Relaxed structures: Hg4Zn12Se11STe4

A second S atom was put on Se sites at different distances from the first, in S-doped HgZn3Se3Te. All runs used one cell of 32 atoms, in which the atoms and the lattice relaxed.

Hg4Zn12Se11STe4 (Cm), relaxed in HSE06:
{"group": "Cm", "cell": {"a": 14.534, "b": 8.359, "c": 13.845, "beta": 100.0}, "sites": [["Hg", "2a", 0.0001, 0.5, 0.003], ["Hg", "2a", 0.2464, 0.5, 0.506], ["Hg", "2a", 0.2492, 0, 0.505], ["Hg", "2a", 0.4986, 0.5, 0.0047], ["S", "2a", 0.0867, 0.5, 0.5648], ["Se", "2a", 0.0862, 0, 0.5652], ["Se", "2a", 0.3366, 0.5, 0.0671], ["Se", "2a", 0.3369, 0, 0.0638], ["Se", "4b", 0.1033, 0.2499, 0.0679], ["Se", "4b", 0.2175, 0.2519, 0.8115], ["Se", "4b", 0.3533, 0.2505, 0.5678], ["Se", "4b", 0.4694, 0.2484, 0.3148], ["Te", "2a", 0.2177, 0.5, 0.3055], ["Te", "2a", 0.2182, 0, 0.3041], ["Te", "2a", 0.4678, 0.5, 0.8042], ["Te", "2a", 0.4679, 0, 0.8023], ["Zn", "2a", 0.1295, 0.5, 0.7403], ["Zn", "2a", 0.1321, 0, 0.7475], ["Zn", "2a", 0.382, 0, 0.247], ["Zn", "2a", 0.3828, 0.5, 0.2508], ["Zn", "4b", 0.0038, 0.258, 0.5038], ["Zn", "4b", 0.1164, 0.2499, 0.2467], ["Zn", "4b", 0.2511, 0.2508, 0.0003], ["Zn", "4b", 0.3658, 0.2501, 0.7465]]}

Hg4Zn12Se11STe4 (Cm), relaxed in PBEsol:
{"group": "Cm", "cell": {"a": 14.381, "b": 8.266, "c": 13.685, "beta": 100.0}, "sites": [["Hg", "2a", 0.0002, 0.5, 0.0032], ["Hg", "2a", 0.2456, 0.5, 0.5065], ["Hg", "2a", 0.2492, 0, 0.5054], ["Hg", "2a", 0.4982, 0.5, 0.005], ["S", "2a", 0.086, 0.5, 0.5647], ["Se", "2a", 0.0855, 0, 0.5652], ["Se", "2a", 0.3358, 0.5, 0.0674], ["Se", "2a", 0.3363, 0, 0.0637], ["Se", "4b", 0.1042, 0.2497, 0.0684], ["Se", "4b", 0.2172, 0.2521, 0.8115], ["Se", "4b", 0.3543, 0.2508, 0.5682], ["Se", "4b", 0.4694, 0.2483, 0.315], ["Te", "2a", 0.2177, 0.5, 0.3048], ["Te", "2a", 0.2183, 0, 0.3033], ["Te", "2a", 0.4677, 0, 0.8014], ["Te", "2a", 0.4678, 0.5, 0.8034], ["Zn", "2a", 0.1295, 0.5, 0.74], ["Zn", "2a", 0.1323, 0, 0.7475], ["Zn", "2a", 0.3823, 0, 0.2468], ["Zn", "2a", 0.3831, 0.5, 0.251], ["Zn", "4b", 0.0041, 0.2583, 0.5035], ["Zn", "4b", 0.1163, 0.2499, 0.2472], ["Zn", "4b", 0.2512, 0.2509, 0.9998], ["Zn", "4b", 0.3656, 0.2502, 0.7469]]}

Hg4Zn12Se11STe4 (Cm), relaxed in r2SCAN:
{"group": "Cm", "cell": {"a": 14.488, "b": 8.317, "c": 13.783, "beta": 99.99}, "sites": [["Hg", "2a", 0.2456, 0.5, 0.5062], ["Hg", "2a", 0.249, 0, 0.505], ["Hg", "2a", 0.4981, 0.5, 0.0047], ["Hg", "2a", 0.5, 0, 0.0029], ["S", "2a", 0.0856, 0.5, 0.565], ["Se", "2a", 0.0855, 0, 0.5653], ["Se", "2a", 0.3358, 0.5, 0.0674], ["Se", "2a", 0.3362, 0, 0.0639], ["Se", "4b", 0.1044, 0.2498, 0.0686], ["Se", "4b", 0.2175, 0.252, 0.8114], ["Se", "4b", 0.3544, 0.2507, 0.5684], ["Se", "4b", 0.4696, 0.2484, 0.3148], ["Te", "2a", 0.2177, 0.5, 0.3049], ["Te", "2a", 0.2183, 0, 0.3033], ["Te", "2a", 0.4677, 0, 0.8015], ["Te", "2a", 0.4678, 0.5, 0.8035], ["Zn", "2a", 0.1294, 0.5, 0.7402], ["Zn", "2a", 0.1323, 0, 0.7475], ["Zn", "2a", 0.3822, 0, 0.2468], ["Zn", "2a", 0.383, 0.5, 0.2509], ["Zn", "4b", 0.0038, 0.258, 0.5037], ["Zn", "4b", 0.1165, 0.2499, 0.247], ["Zn", "4b", 0.2511, 0.2508, 0.0001], ["Zn", "4b", 0.3657, 0.2503, 0.7467]]}

Hg2Zn6Se5STe2 (P1), close pair, relaxed in HSE06:
32
Lattice="-0.0001 8.3391 0.001 7.2441 -4.1697 -0.0076 -2.4012 -0.0016 -13.5908" pbc="T T T"
Zn -2.381 4.161 -13.578
Se 4.853 -0.018 -11.01
Se 4.817 4.184 -11.043
Te 1.224 2.095 -10.913
Te 1.229 6.241 -10.888
Zn -0.117 -0.001 -10.162
Zn 3.748 2.073 -10.162
Zn 3.726 -2.076 -10.063
Zn -0.094 4.167 -10.037
S 3.527 -2.089 -7.678
Se 0.13 0 -7.723
Se 3.521 2.086 -7.683
S 0.135 4.165 -7.709
Hg 6.017 -2.047 -6.905
Zn 2.474 -0.068 -6.862
Zn 2.392 4.234 -6.896
Hg -1.189 6.206 -6.885
Se 2.418 -0.012 -4.284
Se 2.399 4.183 -4.313
Te 6.038 -2.072 -4.173
Te 6.051 2.075 -4.154
Zn 1.319 2.086 -3.411
Zn 4.702 4.17 -3.408
Zn 1.318 6.254 -3.359
Zn 4.707 0.003 -3.338
Se 4.956 4.169 -0.964
Se 4.95 0.001 -0.903
Se 1.093 2.087 -0.912
Se 1.103 6.252 -0.867
Hg 3.591 2.105 -0.053
Zn 0.012 0.007 -0.008
Hg 3.616 6.235 -0.032

Hg2Zn6Se5STe2 (P1), close pair, relaxed in PBEsol:
32
Lattice="-0.0003 8.2467 0.0008 7.1689 -4.1236 -0.0091 -2.3732 -0.0012 -13.4332" pbc="T T T"
Zn -2.349 4.115 -13.411
Se 4.806 -0.02 -10.88
Se 4.765 4.139 -10.914
Te 1.215 2.072 -10.778
Te 1.219 6.172 -10.752
Zn -0.117 0 -10.049
Zn 3.714 2.05 -10.045
Zn 3.69 -2.052 -9.944
Zn -0.092 4.12 -9.92
S 3.482 -2.066 -7.589
Se 0.142 0.003 -7.638
Se 3.476 2.063 -7.594
S 0.15 4.117 -7.623
Hg 5.948 -2.017 -6.836
Zn 2.454 -0.07 -6.779
Zn 2.372 4.191 -6.816
Hg -1.174 6.133 -6.813
Se 2.371 4.138 -4.266
Se 2.393 -0.013 -4.235
Te 5.977 -2.047 -4.119
Te 5.99 2.051 -4.099
Zn 1.308 2.062 -3.376
Zn 4.65 4.123 -3.382
Zn 4.656 0.003 -3.299
Zn 1.306 6.185 -3.318
Se 4.92 4.121 -0.966
Se 4.91 0.003 -0.893
Se 1.068 2.064 -0.907
Se 1.082 6.182 -0.856
Hg 3.546 2.087 -0.06
Zn 0.016 0.007 -0.001
Hg 3.578 6.16 -0.037

Hg2Zn6Se5STe2 (P1), close pair, relaxed in r2SCAN:
32
Lattice="-0.0002 8.2989 0.0014 7.2217 -4.1496 -0.0104 -2.3889 -0.0022 -13.5278" pbc="T T T"
Zn -2.368 4.14 -13.509
Se 4.845 -0.019 -10.956
Se 4.807 4.164 -10.989
Te 1.226 2.083 -10.857
Te 1.229 6.212 -10.83
Zn -0.112 0 -10.115
Zn 3.741 2.063 -10.116
Zn 3.718 -2.066 -10.018
Zn -0.087 4.145 -9.992
Se 0.145 0.001 -7.693
Se 3.5 2.075 -7.65
S 0.159 4.142 -7.683
S 3.501 -2.078 -7.647
Hg 5.989 -2.033 -6.883
Zn 2.389 4.215 -6.862
Hg -1.185 6.168 -6.858
Zn 2.468 -0.068 -6.827
Se 2.415 -0.012 -4.261
Se 2.394 4.163 -4.291
Te 6.021 -2.06 -4.152
Te 6.034 2.065 -4.131
Zn 1.316 2.076 -3.398
Zn 4.689 4.15 -3.4
Zn 4.695 0.004 -3.323
Zn 1.315 6.224 -3.342
Se 4.958 4.148 -0.972
Se 4.949 0.002 -0.905
Se 1.073 2.077 -0.913
Se 1.088 6.222 -0.864
Hg 3.57 2.099 -0.059
Zn 0.013 0.007 -0.003
Hg 3.602 6.2 -0.035

Hg2Zn6Se5STe2 (P1), far pair, relaxed in HSE06:
32
Lattice="0 8.3389 0.0002 7.2441 -4.1694 -0.0069 -2.402 -0.0004 -13.5892" pbc="T T T"
Se 4.8 4.186 -11.066
Se 4.819 -0.017 -11.035
Te 1.222 2.096 -10.946
Te 1.227 6.243 -10.92
Zn -0.129 0.001 -10.197
Zn 3.74 2.086 -10.165
Zn 3.718 -2.087 -10.066
Zn -0.123 4.168 -10.126
Se 0.134 0.003 -7.754
S 3.522 -2.087 -7.678
Se 3.512 2.087 -7.684
Se 0.129 4.166 -7.692
Hg 5.978 -2.105 -6.871
Zn 2.465 -0.067 -6.854
Hg 6.018 2.104 -6.856
Zn 2.474 4.236 -6.834
Se 2.416 -0.013 -4.289
Se 2.453 4.182 -4.256
Te 6.041 -2.097 -4.139
Te 6.052 2.098 -4.118
Zn 4.715 0.001 -3.371
Zn 1.328 2.095 -3.407
Zn 1.326 6.244 -3.355
Zn 4.736 4.17 -3.246
Se 4.951 0 -0.932
Se 1.101 2.081 -0.911
S 4.955 4.17 -0.918
Se 1.11 6.257 -0.866
Hg 3.627 2.128 -0.088
Zn 7.181 4.176 -0.06
Hg 3.652 6.211 -0.066
Zn 0.02 4.162 -0.014

Hg2Zn6Se5STe2 (P1), far pair, relaxed in PBEsol:
32
Lattice="0.0001 8.2465 0 7.169 -4.1232 -0.0084 -2.3739 -0.0001 -13.4312" pbc="T T T"
Se 4.768 -0.019 -10.906
Se 4.746 4.141 -10.94
Te 1.211 2.073 -10.811
Te 1.215 6.173 -10.784
Zn -0.131 0.001 -10.09
Zn 3.704 2.062 -10.049
Zn -0.124 4.121 -10.007
Zn 3.68 -2.063 -9.946
Se 0.149 0.007 -7.675
S 3.475 -2.065 -7.589
Se 3.465 2.064 -7.596
Se 0.14 4.118 -7.601
Hg 5.905 -2.086 -6.801
Zn 2.446 -0.069 -6.77
Hg 5.955 2.086 -6.785
Zn 2.454 4.192 -6.75
Se 2.39 -0.014 -4.24
Se 2.432 4.137 -4.205
Te 5.982 -2.074 -4.084
Te 5.993 2.075 -4.063
Zn 1.319 2.072 -3.371
Zn 4.665 0.001 -3.34
Zn 1.317 6.173 -3.314
Zn 4.689 4.124 -3.21
Se 4.912 0.002 -0.928
Se 1.079 2.057 -0.903
S 4.918 4.123 -0.912
Se 1.091 6.188 -0.853
Hg 3.588 2.112 -0.096
Zn 7.109 4.13 -0.057
Hg 3.617 6.138 -0.073
Zn 0.023 4.115 -0.007

Hg2Zn6Se5STe2 (P1), far pair, relaxed in r2SCAN:
32
Lattice="0.0001 8.2988 0.0003 7.2216 -4.1493 -0.0094 -2.3897 -0.0005 -13.526" pbc="T T T"
Se 4.809 -0.018 -10.981
Se 4.789 4.166 -11.013
Te 1.222 2.086 -10.891
Te 1.225 6.213 -10.863
Zn -0.126 0.002 -10.154
Zn 3.73 2.075 -10.12
Zn -0.119 4.147 -10.077
Zn 3.707 -2.076 -10.021
Se 0.152 0.005 -7.728
Se 3.49 2.077 -7.652
Se 0.144 4.144 -7.66
S 3.493 -2.078 -7.647
Hg 5.946 -2.099 -6.848
Zn 2.46 -0.067 -6.819
Hg 5.997 2.097 -6.83
Zn 2.468 4.215 -6.799
Se 2.413 -0.014 -4.266
Se 2.451 4.162 -4.232
Te 6.026 -2.085 -4.117
Te 6.038 2.087 -4.094
Zn 4.703 0.001 -3.358
Zn 1.327 2.085 -3.393
Zn 1.325 6.214 -3.338
Zn 4.727 4.15 -3.236
Se 4.95 0.001 -0.935
Se 1.084 2.071 -0.91
S 4.963 4.149 -0.926
Se 1.097 6.227 -0.862
Hg 3.611 2.125 -0.096
Zn 7.163 4.155 -0.057
Hg 3.641 6.175 -0.07
Zn 0.02 4.142 -0.008
